Relaxed structures: LaLuCO

In LaLuCO, every Lu atom was replaced by Sc, Y or Er. Each began in the structure of LaLuCO, and the atoms and the lattice relaxed within its symmetry.

LaLuCO (R3m), relaxed in PBEsol (VASP):
{"group": "R3m", "cell": {"a": 3.551, "c": 17.588}, "sites": [["C", "3a", 0, 0, 0.7565], ["La", "3a", 0, 0, 0.0046], ["Lu", "3a", 0, 0, 0.4996], ["O", "3a", 0, 0, 0.2394]]}

LaScCO (R3m), relaxed in PBE (CP2K):
{"group": "R3m", "cell": {"a": 3.509, "c": 17.536}, "sites": [["C", "3a", 0, 0, 0.7593], ["La", "3a", 0, 0, 0.0059], ["O", "3a", 0, 0, 0.2359], ["Sc", "3a", 0, 0, 0.4989]]}

LaYCO (R3m), relaxed in PBE (CP2K):
{"group": "R3m", "cell": {"a": 3.652, "c": 18.078}, "sites": [["C", "3a", 0, 0, 0.7538], ["La", "3a", 0, 0, 0.0072], ["O", "3a", 0, 0, 0.238], ["Y", "3a", 0, 0, 0.5009]]}

LaScCO (R3m), held on the lattice of LaLuCO, relaxed in PBEsol (VASP):
{"group": "R3m", "cell": {"a": 3.55, "c": 17.607}, "sites": [["C", "3a", 0, 0, 0.7588], ["La", "3a", 0, 0, 0.0043], ["O", "3a", 0, 0, 0.2392], ["Sc", "3a", 0, 0, 0.4977]]}

LaScCO (R3m), held on the lattice of LaLuCO, relaxed in PBE (CP2K):
{"group": "R3m", "cell": {"a": 3.602, "c": 17.878}, "sites": [["C", "3a", 0, 0, 0.7586], ["La", "3a", 0, 0, 0.007], ["O", "3a", 0, 0, 0.2365], ["Sc", "3a", 0, 0, 0.498]]}
